Relaxed structures: In4Sn5

Films of In4Sn5 with (010) faces were cut to different thicknesses. Each has the bulk's composition, and bare surfaces. Indices refer to the conventional cell of the ordered crystal (C2/m). On the tetragonal axes of the simpler crystal in which In and Sn aren't told apart, (010) is of the type {110}. The in-plane lattice was held at the bulk's, and all atoms relaxed.

In4Sn5 (C2/m), relaxed in PBEsol:
{"group": "C2/m", "cell": {"a": 9.823, "b": 4.78, "c": 10.107, "beta": 98.11}, "sites": [["In", "4i", 0.0002, 0, 0.3322], ["In", "4i", 0.165, 0.5, 0.223], ["Sn", "2a", 0, 0, 0], ["Sn", "4i", 0.1671, 0.5, 0.5582], ["Sn", "4i", 0.1677, 0.5, 0.8848]]}

The (010) surface of In4Sn5 (C2/m), 4.8 Å film, relaxed in r2SCAN:
18
Lattice="10.286 0.0699 0 -1.3476 9.8139 0 0 0 15.3915" pbc="T T F"
Sn 4.598 2.436 6.203
Sn 4.34 7.448 6.203
Sn -0.674 4.907 6.428
In 1.848 1.339 6.505
Sn 9.252 1.801 6.479
Sn -0.314 8.083 6.479
In 7.09 8.545 6.505
In 2.763 4.739 6.788
In 6.176 5.145 6.788
In 6.85 0.238 8.603
In 2.089 9.645 8.603
Sn 0.36 3.176 8.912
In 7.764 3.638 8.887
In 1.174 6.245 8.887
Sn 8.578 6.708 8.912
Sn 0 0 8.963
Sn 5.014 2.541 9.189
Sn 3.925 7.343 9.189

The (010) surface of In4Sn5 (C2/m), 4.8 Å film, relaxed in PBEsol:
18
Lattice="10.0991 0.0048 0 -1.3845 9.7188 0 0 0 15.3915" pbc="T T F"
Sn 4.72 1.876 6.257
Sn 3.995 7.847 6.257
Sn -0.692 4.859 6.443
Sn 8.965 1.717 6.459
Sn -0.251 8.007 6.459
In 1.776 1.465 6.571
In 6.939 8.258 6.571
In 2.832 4.668 6.735
In 5.883 5.056 6.735
In 6.575 0.197 8.656
In 2.14 9.527 8.656
In 7.631 3.399 8.821
In 1.084 6.325 8.821
Sn 0 0 8.949
Sn 0.442 3.147 8.932
Sn 8.273 6.576 8.932
Sn 4.687 2.988 9.134
Sn 4.027 6.736 9.134

The (010) surface of In4Sn5 (C2/m), 7.2 Å film, relaxed in r2SCAN:
27
Lattice="10.286 0.0699 0 -1.3476 9.8139 0 0 0 17.783" pbc="T T F"
In 1.664 1.632 6.532
Sn 5.621 1.575 6.513
Sn 8.663 1.662 6.5
Sn -0.674 4.907 6.514
Sn 0.275 8.221 6.5
Sn 3.317 8.309 6.513
In 7.275 8.252 6.532
In 2.762 4.926 6.605
In 6.176 4.958 6.605
Sn 0 0 8.891
In 3.385 0.049 8.891
Sn 4.245 3.025 8.891
In 7.621 3.251 8.891
Sn 0.647 3.551 8.891
Sn 8.292 6.332 8.891
In 1.317 6.633 8.891
Sn 4.693 6.858 8.891
In 5.554 9.835 8.891
In 2.762 4.926 11.178
In 6.176 4.958 11.178
In 1.664 1.632 11.251
Sn 5.621 1.575 11.27
Sn 8.663 1.662 11.283
Sn -0.674 4.907 11.269
Sn 0.275 8.221 11.283
Sn 3.317 8.309 11.27
In 7.275 8.252 11.251

The (010) surface of In4Sn5 (C2/m), 7.2 Å film, relaxed in PBEsol:
27
Lattice="10.0991 0.0048 0 -1.3845 9.7188 0 0 0 17.783" pbc="T T F"
In 1.966 1.601 6.531
In 6.042 4.841 6.473
In 2.673 4.882 6.473
In 6.748 8.123 6.531
Sn 5.424 1.587 6.593
Sn 8.609 1.732 6.634
Sn -0.692 4.859 6.586
Sn 0.105 7.992 6.634
Sn 3.291 8.137 6.593
Sn 0 0 8.891
In 3.369 0.003 8.891
In 6.73 0.002 8.891
Sn 4.017 3.171 8.891
Sn 0.596 3.274 8.891
In 7.292 3.294 8.891
In 1.422 6.43 8.891
Sn 8.118 6.45 8.891
Sn 4.697 6.552 8.891
Sn 8.609 1.732 11.149
Sn 0.105 7.992 11.149
Sn 5.424 1.587 11.19
Sn -0.692 4.859 11.197
Sn 3.291 8.137 11.19
In 1.966 1.601 11.252
In 6.042 4.841 11.31
In 2.673 4.882 11.31
In 6.748 8.123 11.252

The (010) surface of In4Sn5 (C2/m), 9.6 Å film, relaxed in r2SCAN:
36
Lattice="10.286 0.0699 0 -1.3476 9.8139 0 0 0 20.1745" pbc="T T F"
Sn 8.9 1.642 6.408
In 6.195 4.923 6.353
In 2.743 4.961 6.353
Sn 0.038 8.242 6.408
In 1.989 1.642 6.462
In 6.949 8.241 6.462
Sn 5.838 1.545 6.656
Sn 3.1 8.338 6.656
Sn -0.674 4.907 6.761
Sn 0 0 8.725
In 7.693 3.283 8.746
In 1.245 6.6 8.746
Sn 4.265 3.208 8.795
Sn 4.673 6.676 8.795
Sn 0.884 3.353 9.039
Sn 8.054 6.531 9.039
In 3.375 0.115 9.057
In 5.564 9.769 9.057
Sn 8.728 1.624 11.135
In 6.237 4.862 11.118
In 2.701 5.022 11.118
Sn 0.21 8.26 11.135
In 1.919 1.693 11.428
Sn 5.347 1.769 11.38
Sn -0.674 4.907 11.45
Sn 3.591 8.115 11.38
In 7.019 8.19 11.428
Sn 0 0 13.413
Sn 3.774 3.431 13.518
Sn 5.164 6.452 13.518
In 7.623 3.334 13.712
In 1.315 6.549 13.712
In 3.417 0.054 13.822
Sn 0.712 3.335 13.767
Sn 8.226 6.549 13.767
In 5.522 9.83 13.822

The (010) surface of In4Sn5 (C2/m), 9.6 Å film, relaxed in PBEsol:
36
Lattice="10.0991 0.0048 0 -1.3845 9.7188 0 0 0 20.1745" pbc="T T F"
In 2.083 1.594 6.449
In 6.06 4.814 6.408
In 2.655 4.909 6.408
In 6.632 8.129 6.449
Sn 5.556 1.58 6.609
Sn 8.753 1.618 6.554
Sn -0.692 4.859 6.64
Sn -0.039 8.106 6.554
Sn 3.159 8.144 6.609
Sn 0 0 8.883
Sn 4.082 3.202 8.861
In 7.458 3.242 8.858
Sn 0.767 3.265 8.917
In 1.257 6.482 8.858
Sn 4.632 6.522 8.861
Sn 7.947 6.459 8.917
In 3.346 0.024 8.97
In 5.368 9.7 8.97
In 6.061 4.84 11.205
In 2.654 4.884 11.205
In 1.949 1.622 11.317
Sn 8.64 1.599 11.257
Sn 5.325 1.662 11.314
Sn -0.692 4.859 11.292
Sn 0.075 8.124 11.257
Sn 3.39 8.062 11.314
In 6.765 8.101 11.317
Sn 0 0 13.535
Sn 0.654 3.246 13.62
Sn 3.851 3.284 13.566
Sn 4.864 6.439 13.566
Sn 8.061 6.478 13.62
In 7.324 3.27 13.726
In 1.391 6.454 13.726
In 3.347 0.05 13.766
In 5.368 9.674 13.766
